Relaxed structures: PtAg2

The outermost plane of Ag on both faces of a (10-11) film of PtAg2 was replaced by Cu, Pd or Au. The film has 15 atoms in its cell. They relaxed, at the in-plane lattice that an earlier step gave it.

A (10-11) film of PtAg2, about 11 Å thick ({511} on the underlying cubic axes), relaxed in PBEsol:
15
Lattice="2.7946 0 0 -1.3973 7.4388 0 0 0 23.6844" pbc="T T F"
Ag 0 5.612 6.466
Pt 1.397 0.765 7.489
Ag 1.397 3.488 7.816
Ag 1.397 6.196 8.794
Pt 0 1.618 9.6
Ag 0 4.284 10.272
Ag 0 7.057 11.082
Pt 1.397 2.361 11.842
Ag 1.397 5.104 12.602
Ag 0 0.439 13.412
Pt 0 3.105 14.085
Ag 0 5.966 14.891
Ag 1.397 1.235 15.869
Pt 1.397 3.958 16.196
Ag 1.397 6.55 17.219

A (10-11) film of PtAg2, about 11 Å thick ({511} on the underlying cubic axes), with Cu for the outermost Ag, relaxed in PBEsol:
15
Lattice="2.7946 0 0 -1.3973 7.4388 0 0 0 23.7536" pbc="T T F"
Cu 0 5.634 6.823
Pt 1.397 0.71 7.518
Ag 1.397 3.501 7.804
Ag 1.397 6.199 8.898
Pt 0 1.613 9.617
Ag 0 4.258 10.29
Ag 0 7.072 11.151
Pt 1.397 2.361 11.877
Ag 1.397 5.09 12.602
Ag 0 0.465 13.463
Pt 0 3.11 14.136
Ag 0 5.963 14.856
Ag 1.397 1.222 15.949
Pt 1.397 4.013 16.235
Cu 1.397 6.528 16.931

A (10-11) film of PtAg2, about 11 Å thick ({511} on the underlying cubic axes), with Pd for the outermost Ag, relaxed in PBEsol:
15
Lattice="2.7946 0 0 -1.3973 7.4388 0 0 0 23.7536" pbc="T T F"
Pd 0 5.643 6.603
Pt 1.397 0.7 7.556
Ag 1.397 3.478 7.801
Ag 1.397 6.159 8.886
Pt 0 1.617 9.62
Ag 0 4.254 10.303
Ag 0 7.065 11.134
Pt 1.397 2.361 11.877
Ag 1.397 5.097 12.619
Ag 0 0.469 13.451
Pt 0 3.106 14.133
Ag 0 6.003 14.868
Ag 1.397 1.245 15.953
Pt 1.397 4.022 16.197
Pd 1.397 6.519 17.15

A (10-11) film of PtAg2, about 11 Å thick ({511} on the underlying cubic axes), with Au for the outermost Ag, relaxed in PBEsol:
15
Lattice="2.7946 0 0 -1.3973 7.4388 0 0 0 23.7536" pbc="T T F"
Au 0 5.597 6.521
Pt 1.397 0.743 7.529
Ag 1.397 3.468 7.814
Ag 1.397 6.189 8.863
Pt 0 1.624 9.626
Ag 0 4.271 10.307
Ag 0 7.063 11.124
Pt 1.397 2.361 11.877
Ag 1.397 5.099 12.63
Ag 0 0.451 13.447
Pt 0 3.099 14.128
Ag 0 5.972 14.891
Ag 1.397 1.255 15.94
Pt 1.397 3.98 16.225
Au 1.397 6.564 17.232
